Crystal record: BaSrNi2Zn2Ge4 (C222)

BaSrNi2Zn2Ge4 was modelled from SrNiZnGe2 (I-4m2) by replacing 50% of the Sr by Ba in an ordered pattern.

We optimised the atoms and lattice with plane-wave PBEsol in our DFT code, keeping the symmetry. For comparison we relaxed it with the hybrid HSE06 (our DFT code) and the machine-learned potential SevenNet-0.

Computing times, on virtual CPUs of a shared AMD EPYC server
Method | k-points | One run
PBEsol (our DFT code) | 6×5×6 | 75 s on 1 CPU
r2SCAN (our DFT code) | 6×5×6 | 64 s on 1 CPU
HSE06 (our DFT code) | 6×5×6 | 2.9 min on 6 CPUs
SevenNet-0 | n/a | under 1 s on 1 CPU
PBEsol+DMFT (w2dynamics) | 6×6×6 | not given
One run is the wall time to compute the 10-atom cell from scratch, at fixed geometry with those k-points, plus any analysis of its bands, orbitals and charges, which differs between methods. DMFT's k-points and times are for primitive cells, which can have fewer atoms, and one run covers its bands and all the iterations of its loop.

The properties listed below are for a state with no moment on Ni. HSE06 tends to make a metal's bands too wide and its moments too large, so a GGA is often nearer to measurement. The density of states is a broadened average over interpolated bands, and can be 20% or more from the value at the Fermi level itself.

The crystal is orthorhombic (C222). Its primitive cell in fractional coordinates:
a, b, c = 5.981, 6.004, 6.04 Å; α, β, γ = 90°, 119.68°, 90°
Ni 0.5 0.7433 0.5
Ni 0 0.2567 0.5
Zn 0 0.7436 0.5
Zn 0.5 0.2564 0.5
Ge 0.1265 0.5 0.253
Ge 0.6308 0 0.2616
Ge 0.3692 0 0.7384
Ge 0.8735 0.5 0.747
Ba 0 0 0
Sr 0.5 0.5 0

At 0 K, PBEsol finds no imaginary vibration at the zone centre, though SevenNet-0 finds a vibration that is very soft or unstable. Its PBEsol energy of mixing from SrNiZnGe2 and BaNiZnGe2 in the I-4m2 structure is +5 meV/atom.

Property | PBEsol | HSE06 | SevenNet-0
Formation energy (eV/atom) | −0.427 | −0.387 | −0.444
Volume per atom (Å³) | 18.84 | 19.48 | 19.88
Bulk modulus (GPa) | 76 | n/a | n/a
Density of states within 0.4 eV of E_F (states/eV per atom) | 0.50 | 0.35 | n/a
Shear modulus (GPa) | 34 | n/a | n/a
Debye temperature from elasticity (K) | 282 | n/a | n/a

It has no band gap in PBEsol, and the states at the Fermi level are mainly Ge p and Ni d. It has none in HSE06 either. GAM in the program VASP disagrees on the formation energy, giving −0.091 eV/atom. Dynamical mean-field theory (PBEsol+DMFT in w2dynamics; U = 8.5 eV and J = 0.93 eV on Ni d) describes the paramagnet at 600 K. Such results depend on U and J. The paramagnet is a Fermi liquid. It has a mass enhancement of 1.2 and no large unscreened d moment.